Relaxed structures: PtSnS

One point defect at a time was put into PtSnS: Pt vacancy; Sn-on-Pt antisite; Xe interstitial. The perfect cell has 24 atoms. Its lattice was held, and the atoms relaxed.

A neutral Pt vacancy in PtSnS (Pca21), 24-atom cell, relaxed in r2SCAN:
23
Lattice="-6.1663 0 -6.1449 6.1663 0 -6.1449 0 -6.1723 -6.1449" pbc="T T T"
S 0.798 -5.382 -16.096
Sn -0.658 -3.968 -14.651
S -3.813 -5.366 -13.111
S 2.37 -5.387 -12.991
Pt 0.069 -4.693 -12.232
Sn -2.398 -3.97 -11.601
Sn 3.821 -3.819 -11.625
Sn 0.683 -2.176 -11.624
S -2.328 -0.821 -9.982
S 0.744 -5.379 -9.903
Pt -3.133 -4.732 -9.17
Pt 3.116 -4.732 -9.243
Pt -0.018 -1.445 -9.191
Sn -0.741 -3.898 -8.465
Sn -3.821 -2.254 -8.534
Sn 2.385 -2.295 -8.546
S 5.341 -0.811 -6.957
S -0.752 -0.743 -6.893
Pt 3.111 -1.517 -6.159
Pt -3.056 -1.393 -6.185
Sn 0.65 -2.251 -5.463
S -2.353 -0.789 -3.831
Pt -0.086 -1.501 -3.067

A neutral Pt vacancy in PtSnS (Pca21), 24-atom cell, relaxed in PBEsol:
23
Lattice="-6.1167 0 -6.0954 6.1167 0 -6.0954 0 -6.1228 -6.0954" pbc="T T T"
S 0.793 -5.338 -15.997
Sn -0.663 -3.928 -14.53
S -3.803 -5.327 -13.009
S 2.349 -5.356 -12.895
Pt 0.096 -4.686 -12.13
Sn -2.36 -3.93 -11.497
Sn 3.796 -3.784 -11.518
Sn 0.687 -2.156 -11.528
S -2.305 -0.81 -9.911
S 0.743 -5.347 -9.834
Pt 3.067 -4.725 -9.164
Pt -3.121 -4.722 -9.09
Pt -0.044 -1.406 -9.116
Sn 2.35 -2.282 -8.47
Sn -3.799 -2.244 -8.46
Sn -0.736 -3.872 -8.353
S 5.3 -0.769 -6.918
S -0.741 -0.733 -6.844
Pt 3.108 -1.475 -6.103
Pt -3.005 -1.352 -6.13
Sn 0.654 -2.286 -5.424
S -2.332 -0.778 -3.811
Pt -0.099 -1.459 -3.05

A neutral Sn-on-Pt antisite in PtSnS (Pca21), 24-atom cell, relaxed in r2SCAN:
24
Lattice="-6.1663 0 -6.1449 6.1663 0 -6.1449 0 -6.1723 -6.1449" pbc="T T T"
S 0.771 -5.429 -16.009
Sn -0.748 -3.896 -14.687
S 2.329 -5.373 -13.055
S -3.723 -5.469 -13.036
Pt 0.028 -4.726 -12.329
Sn -2.367 -3.884 -11.621
Sn 0.73 -2.3 -11.59
Sn 3.67 -3.918 -11.53
S 0.734 -5.393 -9.991
S -2.346 -0.773 -9.957
Pt -3.138 -4.714 -9.262
Pt 2.984 -4.716 -9.177
Pt -0.045 -1.453 -9.247
Sn -0.752 -3.878 -8.67
Sn -3.795 -2.272 -8.52
Sn 2.35 -2.253 -8.501
S 5.441 -0.887 -6.906
S -0.722 -0.815 -6.894
Sn 0.062 -4.684 -6.138
Pt -3.029 -1.487 -6.13
Pt 3.159 -1.406 -6.146
Sn 0.796 -2.114 -5.396
S -2.348 -0.794 -3.816
Pt -0.038 -1.434 -3.057

A neutral Sn-on-Pt antisite in PtSnS (Pca21), 24-atom cell, relaxed in PBEsol:
24
Lattice="-6.1167 0 -6.0954 6.1167 0 -6.0954 0 -6.1228 -6.0954" pbc="T T T"
S 0.774 -5.392 -15.877
Sn -0.757 -3.857 -14.567
S -3.685 -5.435 -12.951
S 2.311 -5.333 -12.96
Pt 0.049 -4.716 -12.23
Sn -2.338 -3.846 -11.52
Sn 0.738 -2.287 -11.487
Sn 3.657 -3.876 -11.436
S 0.724 -5.352 -9.922
S -2.326 -0.759 -9.888
Pt -3.13 -4.705 -9.178
Pt -0.068 -1.411 -9.165
Pt 2.939 -4.709 -9.107
Sn -0.76 -3.836 -8.59
Sn -3.778 -2.258 -8.443
Sn 2.314 -2.248 -8.422
S 5.391 -0.887 -6.865
S -0.716 -0.803 -6.847
Sn 0.078 -4.668 -6.086
Pt -2.978 -1.446 -6.075
Pt 3.153 -1.367 -6.092
Sn 0.801 -2.105 -5.345
S -2.329 -0.782 -3.791
Pt -0.062 -1.394 -3.033

A neutral Xe interstitial in PtSnS (Pca21), 24-atom cell, relaxed in r2SCAN:
25
Lattice="-6.1663 0 -6.1449 6.1663 0 -6.1449 0 -6.1723 -6.1449" pbc="T T T"
S 0.842 -5.452 -16.414
Sn -0.377 -3.91 -14.836
S -3.854 -5.528 -13.349
Xe 2.504 -5.39 -13.344
Pt -0.185 -4.766 -12.498
Sn -2.492 -3.994 -11.95
Sn 0.748 -2.348 -11.789
Sn 4.273 -3.57 -11.452
S 1.743 -4.653 -10.608
S -0.016 -5.489 -10.185
S -2.137 -0.778 -10.157
Pt -3.141 -4.594 -9.606
Pt 0.063 -1.468 -9.422
Pt 3.439 -4.656 -9.203
Sn -3.714 -2.156 -8.771
Sn -0.844 -3.742 -8.606
Sn 2.436 -2.313 -8.641
S -0.677 -0.842 -7.103
S 5.492 -0.801 -7.129
Pt 0.126 -4.726 -6.39
Pt 3.313 -1.561 -6.262
Pt -3.01 -1.49 -6.349
Sn 0.866 -2.256 -5.651
S -2.386 -0.834 -4.028
Pt 0.005 -1.496 -3.283

A neutral Xe interstitial in PtSnS (Pca21), 24-atom cell, relaxed in PBEsol:
25
Lattice="-6.1167 0 -6.0954 6.1167 0 -6.0954 0 -6.1228 -6.0954" pbc="T T T"
S 0.836 -5.428 -16.3
Sn -0.358 -3.875 -14.718
S -3.827 -5.511 -13.244
Xe 2.472 -5.322 -13.225
Pt -0.176 -4.764 -12.396
Sn -2.472 -3.948 -11.865
Sn 0.747 -2.331 -11.697
Sn 4.259 -3.547 -11.341
S 1.74 -4.596 -10.525
S -0.038 -5.432 -10.118
S -2.117 -0.757 -10.072
Pt -3.125 -4.6 -9.536
Pt 0.05 -1.433 -9.344
Pt 3.408 -4.656 -9.102
Sn -3.699 -2.153 -8.701
Sn 2.408 -2.3 -8.559
Sn -0.853 -3.7 -8.519
S -0.682 -0.845 -7.057
S 5.441 -0.779 -7.091
Pt 0.147 -4.723 -6.342
Pt -2.963 -1.466 -6.293
Pt 3.311 -1.504 -6.201
Sn 0.874 -2.246 -5.604
S -2.369 -0.809 -4.004
Pt -0.024 -1.46 -3.261
